Relaxed structures: Hg2OS

In Hg2OS, a fraction x of the S atoms was replaced by Te. Every composition used one cell of 8 atoms with 2 of these sites, and the atoms and the lattice relaxed.

Hg2OS (Cm), relaxed in SOGGA (VASP):
{"group": "Cm", "cell": {"a": 13.205, "b": 3.862, "c": 6.422, "beta": 103.92}, "sites": [["Hg", "2a", 0.0185, 0, 0.058], ["Hg", "2a", 0.212, 0, 0.6561], ["Hg", "2a", 0.2556, 0.5, 0.1275], ["Hg", "2a", 0.4607, 0, 0.504], ["O", "2a", 0.1716, 0, 0.9888], ["O", "2a", 0.419, 0.5, 0.2912], ["S", "2a", 0.1372, 0.5, 0.4167], ["S", "2a", 0.4037, 0, 0.8317]]}

Hg2OS (Cm), relaxed in HISS (our DFT code):
{"group": "Cm", "cell": {"a": 13.125, "b": 3.915, "c": 6.606, "beta": 102.15}, "sites": [["Hg", "2a", 0.0046, 0, 0.9972], ["Hg", "2a", 0.2179, 0, 0.7165], ["Hg", "2a", 0.2428, 0.5, 0.1839], ["Hg", "2a", 0.4565, 0, 0.4334], ["O", "2a", 0.1739, 0, 0.0226], ["O", "2a", 0.4138, 0.5, 0.2537], ["S", "2a", 0.1535, 0.5, 0.484], ["S", "2a", 0.4154, 0, 0.7826]]}

Hg2OS (Cm), relaxed in HSE06 (our DFT code):
{"group": "Cm", "cell": {"a": 13.223, "b": 3.943, "c": 6.664, "beta": 101.8}, "sites": [["Hg", "2a", 0.0041, 0, 0.9933], ["Hg", "2a", 0.2182, 0, 0.7179], ["Hg", "2a", 0.2429, 0.5, 0.186], ["Hg", "2a", 0.4564, 0, 0.4311], ["O", "2a", 0.1741, 0, 0.0243], ["O", "2a", 0.4138, 0.5, 0.2526], ["S", "2a", 0.1537, 0.5, 0.4871], ["S", "2a", 0.4152, 0, 0.7815]]}

Hg4O2TeS (Cm), relaxed in PBEsol (our DFT code) (doubtful: two programs disagree under PBEsol):
{"group": "Cm", "cell": {"a": 13.488, "b": 3.833, "c": 6.769, "beta": 97.4}, "sites": [["Hg", "2a", 0.037, 0, 0.0958], ["Hg", "2a", 0.1973, 0, 0.6543], ["Hg", "2a", 0.2614, 0.5, 0.1224], ["Hg", "2a", 0.4505, 0, 0.4728], ["O", "2a", 0.1754, 0, 0.9902], ["O", "2a", 0.4185, 0.5, 0.2772], ["S", "2a", 0.1422, 0.5, 0.4215], ["Te", "2a", 0.396, 0, 0.8396]]}

Hg4O2TeS (Cm), relaxed in SOGGA (VASP):
{"group": "Cm", "cell": {"a": 13.49, "b": 3.834, "c": 6.706, "beta": 98.39}, "sites": [["Hg", "2a", 0.0363, 0, 0.0929], ["Hg", "2a", 0.1959, 0, 0.651], ["Hg", "2a", 0.2621, 0.5, 0.1212], ["Hg", "2a", 0.4514, 0, 0.4777], ["O", "2a", 0.1764, 0, 0.9887], ["O", "2a", 0.4191, 0.5, 0.2826], ["S", "2a", 0.1411, 0.5, 0.4151], ["Te", "2a", 0.396, 0, 0.8448]]}

Hg4O2TeS (Cm), relaxed in HISS (our DFT code):
{"group": "Cm", "cell": {"a": 13.59, "b": 4.029, "c": 6.671, "beta": 101.76}, "sites": [["Hg", "2a", 0.0205, 0, 0.0234], ["Hg", "2a", 0.1991, 0, 0.7048], ["Hg", "2a", 0.2507, 0.5, 0.1891], ["Hg", "2a", 0.4549, 0, 0.4144], ["O", "2a", 0.18, 0, 0.0298], ["O", "2a", 0.4144, 0.5, 0.2515], ["S", "2a", 0.149, 0.5, 0.471], ["Te", "2a", 0.4097, 0, 0.79]]}

Hg4O2TeS (Cm), relaxed in HSE06 (our DFT code):
{"group": "Cm", "cell": {"a": 13.662, "b": 4.026, "c": 6.745, "beta": 100.75}, "sites": [["Hg", "2a", 0.0221, 0, 0.0319], ["Hg", "2a", 0.1979, 0, 0.6959], ["Hg", "2a", 0.2516, 0.5, 0.1774], ["Hg", "2a", 0.4544, 0, 0.4251], ["O", "2a", 0.1799, 0, 0.0236], ["O", "2a", 0.4155, 0.5, 0.2568], ["S", "2a", 0.1485, 0.5, 0.4646], ["Te", "2a", 0.4082, 0, 0.7987]]}

Hg2OTe (Cm), unstable to distortion according to a learned potential, relaxed in PBEsol (our DFT code):
{"group": "Cm", "cell": {"a": 14.031, "b": 4.103, "c": 6.791, "beta": 103.81}, "sites": [["Hg", "2a", 0.0279, 0, 0.0562], ["Hg", "2a", 0.2014, 0, 0.7075], ["Hg", "2a", 0.2596, 0.5, 0.1453], ["Hg", "2a", 0.4386, 0, 0.4371], ["O", "2a", 0.1809, 0, 0.0213], ["O", "2a", 0.4187, 0.5, 0.2611], ["Te", "2a", 0.1405, 0.5, 0.427], ["Te", "2a", 0.4108, 0, 0.8183]]}

Hg2OTe (Cm), unstable to distortion according to a learned potential, relaxed in SOGGA (VASP):
{"group": "Cm", "cell": {"a": 13.932, "b": 4.068, "c": 6.774, "beta": 102.96}, "sites": [["Hg", "2a", 0.0293, 0, 0.0653], ["Hg", "2a", 0.1991, 0, 0.6953], ["Hg", "2a", 0.2618, 0.5, 0.1281], ["Hg", "2a", 0.4392, 0, 0.4513], ["O", "2a", 0.1812, 0, 0.0141], ["O", "2a", 0.4193, 0.5, 0.2725], ["Te", "2a", 0.1398, 0.5, 0.4158], ["Te", "2a", 0.4086, 0, 0.8316]]}
